Relaxed structures: Ru4IrPtNi2Al8

In Ru4IrPtNi2Al8, every Ru atom was replaced by Co, Ag or W. Each began in the structure of Ru4IrPtNi2Al8, and the atoms and the lattice relaxed within its symmetry.

Co4IrPtNi2Al8 (Fmm2), spin-polarized, relaxed in PBEsol (VASP):
{"group": "Fmm2", "cell": {"a": 5.735, "b": 8.243, "c": 16.41}, "sites": [["Al", "8b", 0.25, 0.25, 0.1238], ["Al", "8b", 0.25, 0.25, 0.377], ["Al", "8d", 0.247, 0, 0.5067], ["Al", "8d", 0.2474, 0, 0.2429], ["Co", "4a", 0, 0, 0.1228], ["Co", "4a", 0, 0, 0.6264], ["Co", "8c", 0, 0.2489, 0.5009], ["Ir", "4a", 0, 0, 0.3744], ["Ni", "8c", 0, 0.2484, 0.2492], ["Pt", "4a", 0, 0, 0.8754]]}

Ag4IrPtNi2Al8 (Fmm2), unstable to distortion according to a learned potential, relaxed in PBEsol (VASP):
{"group": "Fmm2", "cell": {"a": 5.582, "b": 8.638, "c": 19.469}, "sites": [["Ag", "4a", 0, 0, 0.1145], ["Ag", "4a", 0, 0, 0.6094], ["Ag", "8c", 0, 0.2469, 0.0201], ["Al", "8b", 0.25, 0.25, 0.1551], ["Al", "8b", 0.25, 0.25, 0.369], ["Al", "8d", 0.2485, 0, 0.2488], ["Al", "8d", 0.2492, 0, 0.4743], ["Ir", "4a", 0, 0, 0.3623], ["Ni", "8c", 0, 0.247, 0.2602], ["Pt", "4a", 0, 0, 0.859]]}

W4IrPtNi2Al8 (Fmm2), unstable to distortion according to a learned potential, relaxed in PBEsol (VASP):
{"group": "Fmm2", "cell": {"a": 5.514, "b": 8.837, "c": 18.578}, "sites": [["Al", "8b", 0.25, 0.25, 0.1544], ["Al", "8b", 0.25, 0.25, 0.3806], ["Al", "8d", 0.248, 0, 0.2406], ["Al", "8d", 0.2495, 0, 0.9745], ["Ir", "4a", 0, 0, 0.3592], ["Ni", "8c", 0, 0.2459, 0.2637], ["Pt", "4a", 0, 0, 0.8562], ["W", "4a", 0, 0, 0.1044], ["W", "4a", 0, 0, 0.6047], ["W", "8c", 0, 0.249, 0.5239]]}

Co4IrPtNi2Al8 (Fmm2), held on the lattice of Ru4IrPtNi2Al8, spin-polarized, relaxed in r2SCAN (VASP):
{"group": "Fmm2", "cell": {"a": 6.081, "b": 8.266, "c": 16.608}, "sites": [["Al", "8b", 0.25, 0.25, 0.1227], ["Al", "8b", 0.25, 0.25, 0.3777], ["Al", "8d", 0.2448, 0, 0.5062], ["Al", "8d", 0.2458, 0, 0.2442], ["Co", "4a", 0, 0, 0.125], ["Co", "4a", 0, 0, 0.6286], ["Co", "8c", 0, 0.2496, 0.9997], ["Ir", "4a", 0, 0, 0.3726], ["Ni", "8c", 0, 0.2499, 0.2499], ["Pt", "4a", 0, 0, 0.8731]]}

Co4IrPtNi2Al8 (Fmm2), held on the lattice of Ru4IrPtNi2Al8, spin-polarized, relaxed in PBEsol (VASP):
{"group": "Fmm2", "cell": {"a": 6.074, "b": 8.253, "c": 16.58}, "sites": [["Al", "8b", 0.25, 0.25, 0.1233], ["Al", "8b", 0.25, 0.25, 0.3777], ["Al", "8d", 0.2456, 0, 0.5058], ["Al", "8d", 0.246, 0, 0.2439], ["Co", "4a", 0, 0, 0.1231], ["Co", "4a", 0, 0, 0.6277], ["Co", "8c", 0, 0.2494, 0.5007], ["Ir", "4a", 0, 0, 0.3733], ["Ni", "8c", 0, 0.2494, 0.2493], ["Pt", "4a", 0, 0, 0.8746]]}
